Relaxed structures: ZnSnAs2

In ZnSnAs2, one Sn atom in 10 was replaced by Sc, Mn or Co. All runs used one cell of 40 atoms, in which the atoms and the lattice relaxed.

Sc substituting for Sn in ZnSnAs2 (I-42d), 1 in 10, relaxed in PBEsol:
{"group": "I-4", "cell": {"a": 13.04, "c": 11.731}, "sites": [["As", "8g", 0.0398, 0.8543, 0.6238], ["As", "8g", 0.045, 0.3416, 0.8762], ["As", "8g", 0.0555, 0.3603, 0.3755], ["As", "8g", 0.0604, 0.8459, 0.1273], ["As", "8g", 0.2369, 0.2565, 0.6261], ["Sc", "2d", 0, 0.5, 0.75], ["Sn", "2a", 0, 0, 0], ["Sn", "8g", 0.1013, 0.2001, 0.2502], ["Sn", "8g", 0.1028, 0.6991, 0.4988], ["Zn", "2b", 0, 0, 0.5], ["Zn", "2c", 0, 0.5, 0.25], ["Zn", "8g", 0.097, 0.702, 0.0006], ["Zn", "8g", 0.0973, 0.2016, 0.7525]]}

Sc substituting for Sn in ZnSnAs2 (I-42d), 1 in 10, relaxed in HSE06:
{"group": "I-4", "cell": {"a": 13.133, "c": 11.84}, "sites": [["As", "8g", 0.0423, 0.8532, 0.6239], ["As", "8g", 0.0467, 0.3424, 0.877], ["As", "8g", 0.054, 0.3578, 0.3754], ["As", "8g", 0.0575, 0.8469, 0.127], ["As", "8g", 0.2393, 0.2553, 0.6264], ["Sc", "2d", 0, 0.5, 0.75], ["Sn", "2a", 0, 0, 0], ["Sn", "8g", 0.1014, 0.2001, 0.2502], ["Sn", "8g", 0.1029, 0.6992, 0.4988], ["Zn", "2b", 0, 0, 0.5], ["Zn", "2c", 0, 0.5, 0.25], ["Zn", "8g", 0.0972, 0.7015, 0.0005], ["Zn", "8g", 0.0975, 0.2011, 0.7527]]}

Mn substituting for Sn in ZnSnAs2 (I-42d), 1 in 10, spin-polarized, relaxed in PBEsol:
{"group": "I-4", "cell": {"a": 12.98, "c": 11.665}, "sites": [["As", "8g", 0.0391, 0.855, 0.6257], ["As", "8g", 0.0411, 0.3531, 0.8628], ["As", "8g", 0.0556, 0.3615, 0.3771], ["As", "8g", 0.0624, 0.8434, 0.1229], ["As", "8g", 0.2413, 0.2543, 0.6253], ["Mn", "2d", 0, 0.5, 0.75], ["Sn", "2a", 0, 0, 0], ["Sn", "8g", 0.0982, 0.2004, 0.251], ["Sn", "8g", 0.1001, 0.6967, 0.5036], ["Zn", "2b", 0, 0, 0.5], ["Zn", "2c", 0, 0.5, 0.25], ["Zn", "8g", 0.0976, 0.6991, 0.9943], ["Zn", "8g", 0.0994, 0.2028, 0.7518]]}

Co substituting for Sn in ZnSnAs2 (I-42d), 1 in 10, spin-polarized, relaxed in PBEsol:
{"group": "I-4", "cell": {"a": 12.94, "c": 11.646}, "sites": [["As", "8g", 0.0376, 0.3587, 0.8563], ["As", "8g", 0.0386, 0.8548, 0.626], ["As", "8g", 0.0553, 0.3616, 0.3778], ["As", "8g", 0.0638, 0.8426, 0.1216], ["As", "8g", 0.2425, 0.2536, 0.6251], ["Co", "2d", 0, 0.5, 0.75], ["Sn", "2a", 0, 0, 0], ["Sn", "8g", 0.097, 0.2003, 0.2511], ["Sn", "8g", 0.1003, 0.6945, 0.5062], ["Zn", "2b", 0, 0, 0.5], ["Zn", "2c", 0, 0.5, 0.25], ["Zn", "8g", 0.0976, 0.6978, 0.9921], ["Zn", "8g", 0.0998, 0.2042, 0.752]]}
